Relaxed structures: MgSc2Zn

In MgSc2Zn, one Zn atom in 8 was replaced by Al or Ga. All runs used one cell of 32 atoms, in which the atoms and the lattice relaxed.

MgSc2Zn (P4mm), relaxed in PBEsol:
{"group": "P4mm", "cell": {"a": 3.129, "c": 8.378}, "sites": [["Mg", "1a", 0, 0, 0.432], ["Sc", "1a", 0, 0, 0.9998], ["Sc", "1b", 0.5, 0.5, 0.7178], ["Zn", "1b", 0.5, 0.5, 0.2172]]}

MgSc2Zn (P4mm), relaxed in r2SCAN+rVV10:
{"group": "P4mm", "cell": {"a": 3.149, "c": 8.422}, "sites": [["Mg", "1a", 0, 0, 0.4288], ["Sc", "1a", 0, 0, 0.0037], ["Sc", "1b", 0.5, 0.5, 0.7139], ["Zn", "1b", 0.5, 0.5, 0.2204]]}

MgSc2Zn (P4mm), relaxed in HSE06:
{"group": "P4mm", "cell": {"a": 3.17, "c": 8.513}, "sites": [["Mg", "1a", 0, 0, 0.4323], ["Sc", "1a", 0, 0, 0.0008], ["Sc", "1b", 0.5, 0.5, 0.7136], ["Zn", "1b", 0.5, 0.5, 0.2202]]}

MgSc2Zn (P4mm), relaxed in HISS:
{"group": "P4mm", "cell": {"a": 3.167, "c": 8.517}, "sites": [["Mg", "1a", 0, 0, 0.4306], ["Sc", "1a", 0, 0, 0.0029], ["Sc", "1b", 0.5, 0.5, 0.7127], ["Zn", "1b", 0.5, 0.5, 0.2208]]}

Al substituting for Zn in MgSc2Zn (P4mm), 1 in 8, relaxed in r2SCAN:
{"group": "I4mm", "cell": {"a": 8.933, "c": 16.947}, "sites": [["Al", "2a", 0, 0, 0.3869], ["Mg", "8d", 0, 0.2497, 0.7862], ["Mg", "8d", 0, 0.2547, 0.2829], ["Sc", "2a", 0, 0, 0.1449], ["Sc", "2a", 0, 0, 0.6442], ["Sc", "4b", 0, 0.5, 0.1422], ["Sc", "8c", 0.249, 0.249, 0.6427], ["Sc", "8d", 0, 0.2488, 0.9983], ["Sc", "8d", 0, 0.2513, 0.4998], ["Zn", "2a", 0, 0, 0.8896], ["Zn", "4b", 0, 0.5, 0.3908], ["Zn", "8c", 0.2463, 0.2463, 0.3902]]}

Al substituting for Zn in MgSc2Zn (P4mm), 1 in 8, relaxed in PBEsol:
{"group": "I4mm", "cell": {"a": 8.856, "c": 16.788}, "sites": [["Al", "2a", 0, 0, 0.3887], ["Mg", "8d", 0, 0.2495, 0.7848], ["Mg", "8d", 0, 0.2543, 0.2816], ["Sc", "2a", 0, 0, 0.1429], ["Sc", "2a", 0, 0, 0.6419], ["Sc", "4b", 0, 0.5, 0.1406], ["Sc", "8c", 0.2492, 0.2492, 0.641], ["Sc", "8d", 0, 0.2488, 0.9999], ["Sc", "8d", 0, 0.2512, 0.5015], ["Zn", "2a", 0, 0, 0.8912], ["Zn", "4b", 0, 0.5, 0.3921], ["Zn", "8c", 0.2464, 0.2464, 0.3917]]}

Al substituting for Zn in MgSc2Zn (P4mm), 1 in 8, relaxed in r2SCAN+rVV10:
{"group": "I4mm", "cell": {"a": 8.902, "c": 16.91}, "sites": [["Al", "2a", 0, 0, 0.3869], ["Mg", "8d", 0, 0.2497, 0.7862], ["Mg", "8d", 0, 0.2548, 0.2829], ["Sc", "2a", 0, 0, 0.145], ["Sc", "2a", 0, 0, 0.6443], ["Sc", "4b", 0, 0.5, 0.1423], ["Sc", "8c", 0.249, 0.249, 0.6428], ["Sc", "8d", 0, 0.2488, 0.9983], ["Sc", "8d", 0, 0.2514, 0.4998], ["Zn", "2a", 0, 0, 0.8896], ["Zn", "4b", 0, 0.5, 0.3907], ["Zn", "8c", 0.2464, 0.2464, 0.3902]]}

Al substituting for Zn in MgSc2Zn (P4mm), 1 in 8, relaxed in HSE06:
{"group": "I4mm", "cell": {"a": 8.961, "c": 17.066}, "sites": [["Al", "2a", 0, 0, 0.3873], ["Mg", "8d", 0, 0.2499, 0.7844], ["Mg", "8d", 0, 0.2535, 0.2817], ["Sc", "2a", 0, 0, 0.1448], ["Sc", "2a", 0, 0, 0.645], ["Sc", "4b", 0, 0.5, 0.1427], ["Sc", "8c", 0.2488, 0.2488, 0.6429], ["Sc", "8d", 0, 0.249, 0.9998], ["Sc", "8d", 0, 0.251, 0.5008], ["Zn", "2a", 0, 0, 0.8895], ["Zn", "4b", 0, 0.5, 0.3906], ["Zn", "8c", 0.2474, 0.2474, 0.3902]]}

Al substituting for Zn in MgSc2Zn (P4mm), 1 in 8, relaxed in HISS:
{"group": "I4mm", "cell": {"a": 8.945, "c": 17.099}, "sites": [["Al", "2a", 0, 0, 0.3869], ["Mg", "8d", 0, 0.2499, 0.7851], ["Mg", "8d", 0, 0.2538, 0.2823], ["Sc", "2a", 0, 0, 0.1453], ["Sc", "2a", 0, 0, 0.6455], ["Sc", "4b", 0, 0.5, 0.143], ["Sc", "8c", 0.2488, 0.2488, 0.6433], ["Sc", "8d", 0, 0.2491, 0.9989], ["Sc", "8d", 0, 0.251, 0.5], ["Zn", "2a", 0, 0, 0.8893], ["Zn", "4b", 0, 0.5, 0.3904], ["Zn", "8c", 0.2474, 0.2474, 0.39]]}

Ga substituting for Zn in MgSc2Zn (P4mm), 1 in 8, relaxed in r2SCAN:
{"group": "I4mm", "cell": {"a": 8.934, "c": 16.908}, "sites": [["Ga", "2a", 0, 0, 0.389], ["Mg", "8d", 0, 0.2499, 0.7854], ["Mg", "8d", 0, 0.2512, 0.2847], ["Sc", "2a", 0, 0, 0.1437], ["Sc", "2a", 0, 0, 0.6438], ["Sc", "4b", 0, 0.5, 0.1428], ["Sc", "8c", 0.2489, 0.2489, 0.6426], ["Sc", "8d", 0, 0.2498, 0.9986], ["Sc", "8d", 0, 0.2502, 0.4984], ["Zn", "2a", 0, 0, 0.8901], ["Zn", "4b", 0, 0.5, 0.3903], ["Zn", "8c", 0.2489, 0.2489, 0.8901]]}

Ga substituting for Zn in MgSc2Zn (P4mm), 1 in 8, relaxed in PBEsol:
{"group": "I4mm", "cell": {"a": 8.859, "c": 16.741}, "sites": [["Ga", "2a", 0, 0, 0.3906], ["Mg", "8d", 0, 0.2498, 0.7842], ["Mg", "8d", 0, 0.2511, 0.2834], ["Sc", "2a", 0, 0, 0.142], ["Sc", "2a", 0, 0, 0.6417], ["Sc", "4b", 0, 0.5, 0.1411], ["Sc", "8c", 0.2491, 0.2491, 0.6409], ["Sc", "8d", 0, 0.2497, 0.0002], ["Sc", "8d", 0, 0.2501, 0.5001], ["Zn", "2a", 0, 0, 0.8915], ["Zn", "4b", 0, 0.5, 0.3916], ["Zn", "8c", 0.2492, 0.2492, 0.8915]]}

Ga substituting for Zn in MgSc2Zn (P4mm), 1 in 8, relaxed in r2SCAN+rVV10:
{"group": "I4mm", "cell": {"a": 8.902, "c": 16.87}, "sites": [["Ga", "2a", 0, 0, 0.3891], ["Mg", "8d", 0, 0.2499, 0.7855], ["Mg", "8d", 0, 0.2512, 0.2847], ["Sc", "2a", 0, 0, 0.1437], ["Sc", "2a", 0, 0, 0.6439], ["Sc", "4b", 0, 0.5, 0.143], ["Sc", "8c", 0.249, 0.249, 0.6427], ["Sc", "8d", 0, 0.2498, 0.9986], ["Sc", "8d", 0, 0.2503, 0.4984], ["Zn", "2a", 0, 0, 0.89], ["Zn", "4b", 0, 0.5, 0.3902], ["Zn", "8c", 0.2489, 0.2489, 0.8901]]}

Ga substituting for Zn in MgSc2Zn (P4mm), 1 in 8, relaxed in HSE06:
{"group": "I4mm", "cell": {"a": 8.963, "c": 17.03}, "sites": [["Ga", "2a", 0, 0, 0.3892], ["Mg", "8d", 0, 0.25, 0.7838], ["Mg", "8d", 0, 0.2507, 0.2832], ["Sc", "2a", 0, 0, 0.1441], ["Sc", "2a", 0, 0, 0.6445], ["Sc", "4b", 0, 0.5, 0.1431], ["Sc", "8c", 0.2489, 0.2489, 0.6428], ["Sc", "8d", 0, 0.2497, 0], ["Sc", "8d", 0, 0.2502, 0.4997], ["Zn", "2a", 0, 0, 0.8897], ["Zn", "4b", 0, 0.5, 0.3901], ["Zn", "8c", 0.2489, 0.2489, 0.89]]}

Ga substituting for Zn in MgSc2Zn (P4mm), 1 in 8, relaxed in HISS:
{"group": "I4mm", "cell": {"a": 8.941, "c": 17.071}, "sites": [["Ga", "2a", 0, 0, 0.3892], ["Mg", "8d", 0, 0.2501, 0.7845], ["Mg", "8d", 0, 0.2507, 0.2839], ["Sc", "2a", 0, 0, 0.1442], ["Sc", "2a", 0, 0, 0.6448], ["Sc", "4b", 0, 0.5, 0.1435], ["Sc", "8c", 0.2489, 0.2489, 0.6432], ["Sc", "8d", 0, 0.2499, 0.9991], ["Sc", "8d", 0, 0.2502, 0.4988], ["Zn", "2a", 0, 0, 0.8896], ["Zn", "4b", 0, 0.5, 0.39], ["Zn", "8c", 0.2488, 0.2488, 0.8899]]}
